HfNb2Cr2N5 (Imm2)

HfNb2Cr2N5 was modelled from TaNb2Cr2N5 (Imm2; itself made from NbN by substitution) by replacing Ta by Hf.

How was it computed?
Structure relaxed by PBEsol in our DFT code. Also run on that structure: the hybrid HSE06 (our DFT code). Relaxed separately: the machine-learned potential MACE-MPA-0.

Computing times, on virtual CPUs of a shared Intel Xeon server
Method | k-points | One run
PBEsol (our DFT code) | 10×10×10 | 2.7 min on 2 CPUs
r2SCAN (VASP) | 10×10×10 | not given
TASK (VASP) | 10×10×10 | not given
HSE12 (our DFT code) | 6×6×6 | 4.2 min on 6 CPUs
HSE06 (our DFT code) | 10×10×10 | 4.6 min on 16 CPUs
MACE-MPA-0 | n/a | under 1 s on 1 CPU
PBEsol+DMFT (w2dynamics) | 12×12×12 | not given
One run is the wall time to compute the 10-atom cell from scratch, at fixed geometry with those k-points, plus any analysis of its bands, orbitals and charges, which differs between methods. DMFT's k-points and times are for primitive cells, which can have fewer atoms, and one run covers its bands and all the iterations of its loop.

A machine-learned potential finds that this structure, once disturbed, distorts and gains at least 8 meV per atom. HSE06 tends to make a metal's bands too wide and its moments too large, so a GGA is often nearer to measurement. The density of states is a broadened average over interpolated bands, and can be 20% or more from the value at the Fermi level itself. The spins were started parallel, and another order may lie lower.

What does the calculation predict?
Method | Formation energy (eV/atom) | Spin moment per atom (μB) | Volume per atom (Å³) | Density of states at E_F (states/eV per atom)
PBEsol | −1.023 | 0.35 | 10.02 | 0.47
HSE06 | n/a | 0.41 | n/a | 0.29
MACE-MPA-0 | −0.884 | n/a | 10.47 | n/a

It has no band gap in PBEsol, and the states at the Fermi level are mainly Cr d and Nb d. It has none in HSE06 either. Dynamical mean-field theory (PBEsol+DMFT in w2dynamics; U = 5.7 eV and J = 0.7 eV on Cr d; U = 3.1 eV and J = 0.48 eV on Nb d; a static U of 6 eV on N p) describes the paramagnet at 600 K. Such results depend on U and J, and some true Mott insulators stay metals. The paramagnet is a bad metal, in which d electrons of Cr scatter too strongly to form quasiparticles, so it has no mass enhancement. It has unscreened d moments of up to 2.1 μB.

What is known of its stability?
At 0 K, MACE-MPA-0 finds it unstable, with imaginary vibration at the zone centre (down to 73i cm⁻¹).

Where are the atoms?
The crystal is orthorhombic, Imm2 (No. 44), with a = 3.070 Å, b = 4.293 Å, c = 15.206 Å. Its sites are N 2a (0, 0, 0.0050), 2a (0, 0, 0.6040), 2a (0, 0, 0.1972), 2a (0, 0, 0.8009), 2a (0, 0, 0.3977); Cr 2b (1/2, 0, 0.2928), 2b (1/2, 0, 0.0918); Nb 2b (0, 1/2, 0.2021), 2b (0, 1/2, 0.0086); Hf 2b (0, 1/2, 0.4000).